Relaxed structures: Sc2Zr3N4

Films of Sc2Zr3N4 with (10-10) faces were cut to different thicknesses. Each has the bulk's composition, and bare surfaces. Indices refer to the conventional cell of the ordered crystal (P-3m1). The in-plane lattice was held at the bulk's, and all atoms relaxed.

Sc2Zr3N4 (P-3m1), relaxed in r2SCAN+D3(BJ)-ATM:
{"group": "P-3m1", "cell": {"a": 3.22, "c": 13.061}, "sites": [["N", "2c", 0, 0, 0.2974], ["N", "2d", "1/3", "2/3", 0.0976], ["Sc", "2d", "1/3", "2/3", 0.7978], ["Zr", "1a", 0, 0, 0], ["Zr", "2d", "1/3", "2/3", 0.3985]]}

The (10-10) surface of Sc2Zr3N4 (P-3m1), 5.6 Å film, relaxed in r2SCAN:
18
Lattice="3.2285 0 0 0 13.091 0 0 0 17.6269" pbc="T T F"
Zr 0 5.155 6.686
Sc 0 10.428 6.716
N 0 1.238 6.757
Zr 1.614 0.174 7.342
N 1.614 4.107 7.447
N 1.614 9.269 7.442
Zr 0 7.839 8.23
Sc 0 2.593 8.285
N 0 11.731 8.371
N 1.614 1.36 9.256
Sc 1.614 10.498 9.342
Zr 1.614 5.252 9.397
N 0 3.822 10.185
N 0 8.984 10.18
Zr 0 12.917 10.285
Sc 1.614 2.663 10.911
Zr 1.614 7.936 10.941
N 1.614 11.853 10.87

The (10-10) surface of Sc2Zr3N4 (P-3m1), 5.6 Å film, relaxed in PBEsol:
18
Lattice="3.2061 0 0 0 12.9669 0 0 0 17.6269" pbc="T T F"
Zr 0 5.123 6.692
Sc 0 10.331 6.738
N 0 1.226 6.757
Zr 1.603 0.17 7.378
N 1.603 4.067 7.443
N 1.603 9.171 7.448
Zr 0 7.774 8.241
Sc 0 2.588 8.277
N 0 11.623 8.378
N 1.603 1.344 9.249
Zr 1.603 5.193 9.386
Sc 1.603 10.379 9.35
N 0 3.796 10.179
N 0 8.9 10.184
Zr 0 12.797 10.249
Sc 1.603 2.636 10.888
Zr 1.603 7.844 10.935
N 1.603 11.741 10.87

The (10-10) surface of Sc2Zr3N4 (P-3m1), 8.3 Å film, relaxed in r2SCAN:
27
Lattice="3.2285 0 0 0 13.091 0 0 0 20.4031" pbc="T T F"
Zr 0 5.103 6.64
Sc 0 10.489 6.681
N 0 1.282 6.77
Zr 1.614 0.189 7.296
N 1.614 4.068 7.418
N 1.614 9.287 7.428
Zr 0 7.874 8.212
Sc 0 2.604 8.333
N 0 11.753 8.367
N 1.614 1.315 9.274
Sc 1.614 10.477 9.288
Zr 1.614 5.256 9.351
N 0 9.108 10.141
Zr 0 0 10.202
N 0 3.983 10.262
Sc 1.614 2.614 11.115
Zr 1.614 7.835 11.052
N 1.614 11.776 11.129
N 0 1.338 12.037
Sc 0 10.487 12.07
Zr 0 5.217 12.192
N 1.614 3.804 12.975
N 1.614 9.024 12.985
Zr 1.614 12.902 13.107
N 0 11.81 13.634
Sc 0 2.602 13.722
Zr 0 7.988 13.763

The (10-10) surface of Sc2Zr3N4 (P-3m1), 8.3 Å film, relaxed in PBEsol:
27
Lattice="3.2061 0 0 0 12.9669 0 0 0 20.4031" pbc="T T F"
Zr 0 5.065 6.669
Sc 0 10.403 6.69
N 0 1.299 6.786
Zr 1.603 0.21 7.351
N 1.603 9.196 7.413
N 1.603 4.04 7.451
Zr 0 7.834 8.211
Sc 0 2.601 8.368
N 0 11.65 8.353
N 1.603 1.312 9.281
Sc 1.603 10.39 9.285
Zr 1.603 5.205 9.363
N 0 9.003 10.116
Zr 0 0 10.202
N 0 3.964 10.287
Zr 1.603 7.762 11.04
Sc 1.603 2.577 11.119
N 1.603 11.655 11.122
N 0 1.317 12.05
Sc 0 10.366 12.035
Zr 0 5.132 12.192
N 1.603 3.77 12.99
N 1.603 8.927 12.952
Zr 1.603 12.757 13.052
N 0 11.668 13.617
Sc 0 2.564 13.713
Zr 0 7.902 13.734

The (10-10) surface of Sc2Zr3N4 (P-3m1), 11.1 Å film, relaxed in r2SCAN:
36
Lattice="3.2285 0 0 0 13.091 0 0 0 23.1792" pbc="T T F"
Zr 0 5.113 6.637
Sc 0 10.521 6.67
N 0 1.315 6.762
Zr 1.614 0.223 7.274
N 1.614 4.073 7.418
N 1.614 9.32 7.41
Zr 0 7.914 8.204
Sc 0 2.635 8.344
N 0 11.786 8.363
N 1.614 1.318 9.282
Zr 1.614 5.276 9.327
Sc 1.614 10.491 9.281
N 0 9.157 10.147
Zr 0 0 10.164
N 0 3.938 10.247
Zr 1.614 7.858 11.043
Sc 1.614 2.664 11.144
N 1.614 11.81 11.116
Sc 0 10.427 12.035
N 0 1.281 12.063
Zr 0 5.233 12.136
N 1.614 9.153 12.932
Zr 1.614 0 13.016
N 1.614 3.934 13.033
Sc 0 2.6 13.898
Zr 0 7.816 13.852
N 0 11.773 13.897
N 1.614 1.305 14.816
Sc 1.614 10.456 14.835
Zr 1.614 5.177 14.976
N 0 3.771 15.769
N 0 9.018 15.761
Zr 0 12.868 15.905
N 1.614 11.776 16.418
Sc 1.614 2.57 16.509
Zr 1.614 7.978 16.542

The (10-10) surface of Sc2Zr3N4 (P-3m1), 11.1 Å film, relaxed in PBEsol:
36
Lattice="3.2061 0 0 0 12.9669 0 0 0 23.1792" pbc="T T F"
Zr 0 5.081 6.671
Sc 0 10.438 6.69
N 0 1.335 6.789
Zr 1.603 0.247 7.337
N 1.603 9.231 7.405
N 1.603 4.051 7.464
Zr 0 7.872 8.214
Sc 0 2.636 8.386
N 0 11.685 8.359
N 1.603 1.322 9.295
Sc 1.603 10.415 9.286
Zr 1.603 5.227 9.353
N 0 9.056 10.133
Zr 0 0.013 10.186
N 0 3.932 10.276
Zr 1.603 7.81 11.027
N 1.603 11.686 11.114
Sc 1.603 2.632 11.159
Sc 0 10.335 12.02
N 0 1.28 12.065
Zr 0 5.157 12.152
N 1.603 9.035 12.903
N 1.603 3.91 13.046
Zr 1.603 12.953 12.993
Zr 0 7.74 13.826
Sc 0 2.552 13.893
N 0 11.645 13.884
N 1.603 1.282 14.82
Sc 1.603 10.331 14.793
Zr 1.603 5.095 14.965
N 0 8.915 15.715
N 0 3.736 15.774
Zr 0 12.72 15.842
N 1.603 11.632 16.391
Sc 1.603 2.529 16.489
Zr 1.603 7.886 16.508

The (10-10) surface of Sc2Zr3N4 (P-3m1), 11.1 Å film, relaxed in r2SCAN+D3(BJ)-ATM:
36
Lattice="3.2201 0 0 0 13.0614 0 0 0 23.1792" pbc="T T F"
Zr 0 5.099 6.644
Sc 0 10.498 6.673
N 0 1.318 6.767
Zr 1.61 0.223 7.28
N 1.61 4.06 7.432
N 1.61 9.301 7.415
Zr 0 7.894 8.207
Sc 0 2.632 8.355
N 0 11.761 8.366
N 1.61 1.317 9.288
Zr 1.61 5.267 9.334
Sc 1.61 10.468 9.284
N 0 9.137 10.146
Zr 0 0.002 10.167
N 0 3.93 10.253
Zr 1.61 7.839 11.041
Sc 1.61 2.658 11.148
N 1.61 11.781 11.117
Sc 0 10.403 12.031
N 0 1.28 12.063
Zr 0 5.223 12.138
N 1.61 9.132 12.926
N 1.61 3.925 13.033
Zr 1.61 13.06 13.012
Zr 0 7.794 13.845
Sc 0 2.593 13.895
N 0 11.745 13.891
N 1.61 1.301 14.813
Sc 1.61 10.43 14.824
Zr 1.61 5.167 14.973
N 0 9.001 15.748
N 0 3.76 15.765
Zr 0 12.838 15.899
N 1.61 11.743 16.412
Sc 1.61 2.563 16.506
Zr 1.61 7.962 16.535
